Relaxed structures: EuOF

In EuOF, every F atom was replaced by H or Cl. Each began in the structure of EuOF, and the atoms and the lattice relaxed within its symmetry.

EuOF (R-3m), spin-polarized, relaxed in HSE06:
{"group": "R-3m", "cell": {"a": 3.878, "c": 19.35}, "sites": [["Eu", "6c", 0, 0, 0.2413], ["F", "6c", 0, 0, 0.3706], ["O", "6c", 0, 0, 0.1226]]}

EuOF (R-3m), spin-polarized, relaxed in HISS:
{"group": "R-3m", "cell": {"a": 3.869, "c": 19.294}, "sites": [["Eu", "6c", 0, 0, 0.2415], ["F", "6c", 0, 0, 0.3703], ["O", "6c", 0, 0, 0.1222]]}

EuOH (R-3m), spin-polarized, relaxed in r2SCAN:
{"group": "R-3m", "cell": {"a": 3.849, "c": 19.043}, "sites": [["Eu", "6c", 0, 0, 0.2437], ["H", "6c", 0, 0, 0.3692], ["O", "6c", 0, 0, 0.1192]]}

EuOH (R-3m), spin-polarized, relaxed in HSE06:
{"group": "R-3m", "cell": {"a": 3.837, "c": 18.965}, "sites": [["Eu", "6c", 0, 0, 0.2436], ["H", "6c", 0, 0, 0.3691], ["O", "6c", 0, 0, 0.1195]]}

EuOCl (R-3m), spin-polarized, relaxed in PBEsol (doubtful):
{"group": "R-3m", "cell": {"a": 3.861, "c": 28.707}, "sites": [["Cl", "6c", 0, 0, 0.3898], ["Eu", "6c", 0, 0, 0.2173], ["O", "6c", 0, 0, 0.1372]]}

EuOCl (R-3m), spin-polarized, relaxed in r2SCAN:
{"group": "R-3m", "cell": {"a": 3.9, "c": 28.685}, "sites": [["Cl", "6c", 0, 0, 0.3892], ["Eu", "6c", 0, 0, 0.2176], ["O", "6c", 0, 0, 0.137]]}

EuOCl (R-3m), spin-polarized, relaxed in HSE06:
{"group": "R-3m", "cell": {"a": 3.891, "c": 30.492}, "sites": [["Cl", "6c", 0, 0, 0.396], ["Eu", "6c", 0, 0, 0.2142], ["O", "6c", 0, 0, 0.1389]]}

EuOCl (R-3m), spin-polarized, relaxed in HISS:
{"group": "R-3m", "cell": {"a": 3.883, "c": 30.175}, "sites": [["Cl", "6c", 0, 0, 0.3951], ["Eu", "6c", 0, 0, 0.2146], ["O", "6c", 0, 0, 0.1386]]}
